Co3CuO (Pm-3m)

This crystal was modelled from Ni3CuO (Pm-3m) by replacing Ni by Co.

Method
The geometry is from PBEsol (VASP, 520 eV cutoff) under symmetry constraints. Values from the machine-learned potential PET-OMat-S and r2SCAN (VASP) follow a separate relaxation.

Computing times, on virtual CPUs of a shared Intel Xeon server
Method | k-points | One run
PBEsol (VASP) | 9×9×9 | not given
r2SCAN (VASP) | 9×9×9 | not given
RPA@PBEsol (VASP) | n/a | not given
PET-OMat-S | n/a | under 1 s on 1 CPU
PBEsol+DMFT (w2dynamics) | 18×18×18 | 7.8 min on 8 CPUs
One run is the wall time to compute the 5-atom cell from scratch, at fixed geometry with those k-points, plus any analysis of its bands, orbitals and charges, which differs between methods. The RPA's time for a cell covers about twenty starts of its program, on the primitive cell and several k-meshes, which count as one run. DMFT's k-points and times are for primitive cells, which can have fewer atoms, and one run covers its bands and all the iterations of its loop.

A machine-learned potential finds that this structure, once disturbed, distorts and gains at least 92 meV per atom. Bulk Co3CuO was computed with parallel spins. At its relaxed geometry under PBEsol, the lower of two antiparallel starts ends about 95 meV per magnetic atom higher, and no other order was tried.

Structure
The crystal is cubic (Pm-3m). Its primitive cell in extended XYZ format, in Å:
5
Lattice="3.7099 0 0 0 3.7099 0 0 0 3.7099" pbc="T T T"
O 1.855 1.855 1.855
Co 0 1.855 1.855
Co 1.855 0 1.855
Co 1.855 1.855 0
Cu 0 0 0

Properties
Property | Method and value
Formation energy (eV/atom) | PBEsol gives −0.073, r2SCAN gives −0.022
Spin moment per atom (μB) | PBEsol gives 0.77, r2SCAN gives 0.86
Volume per atom (Å³) | PBEsol gives 10.21, PET-OMat-S gives 12.15, r2SCAN gives 10.52
Bulk modulus (GPa) | PBEsol gives 214, PET-OMat-S gives 82, r2SCAN gives 180

It has no band gap in PBEsol, and the states at the Fermi level are mainly Co d. The hybrid HSE06 in the program VASP has no result, as it failed a test of convergence. Dynamical mean-field theory (PBEsol+DMFT in w2dynamics; U = 8.1 eV and J = 0.88 eV on Co d; a static U of 8 eV on O p) describes the paramagnet at 600 K. Such results depend on U and J, and some true Mott insulators stay metals. The paramagnet is a metal whose quasiparticles are damped, so its mass enhancement is rough. It has a mass enhancement of 4.2 and unscreened d moments of up to 1.1 μB.

Stability
At 0 K, BEEF-vdW in the program VASP finds no imaginary vibration at the zone centre, though PET-OMat-S finds it unstable, with imaginary vibration in a supercell of 40 atoms (down to 72i cm⁻¹). The RPA's numerical error is about 5 meV per atom in a crystal with a clear gap and 15 in one without (40 in a magnetic metal), or at times three times that, so it doesn't resolve smaller differences. Its formation energies count from magnetic elements whose own energies can be 0.1 to 0.2 eV per atom off. In RPA@PBEsol (VASP), at the PBEsol geometry and so with some strain energy, this crystal's formation energy from the elements is −0.007 eV/atom.